Relaxed structures: ZnTe

In ZnTe, every Zn atom was replaced by Mg or Cd. Each began in the structure of ZnTe, and the atoms and the lattice relaxed within its symmetry.

ZnTe (P63mc), relaxed in vdW-DF3-opt2 (Quantum ESPRESSO):
{"group": "P6_3mc", "cell": {"a": 4.31, "c": 7.111}, "sites": [["Te", "2b", "1/3", "2/3", 0.379], ["Zn", "2b", "1/3", "2/3", 0.006]]}

ZnTe (P63mc), relaxed in BLYP (SIESTA):
{"group": "P6_3mc", "cell": {"a": 4.505, "c": 7.415}, "sites": [["Te", "2b", "1/3", "2/3", 0.3795], ["Zn", "2b", "1/3", "2/3", 0.0055]]}

MgTe (P63mc), relaxed in vdW-DF3-opt2 (Quantum ESPRESSO):
{"group": "P6_3mc", "cell": {"a": 4.571, "c": 7.465}, "sites": [["Mg", "2b", "1/3", "2/3", 0.0047], ["Te", "2b", "1/3", "2/3", 0.3803]]}

MgTe (P63mc), relaxed in AM05 (ABINIT):
{"group": "P6_3mc", "cell": {"a": 4.579, "c": 7.456}, "sites": [["Mg", "2b", "1/3", "2/3", 0.0044], ["Te", "2b", "1/3", "2/3", 0.3806]]}
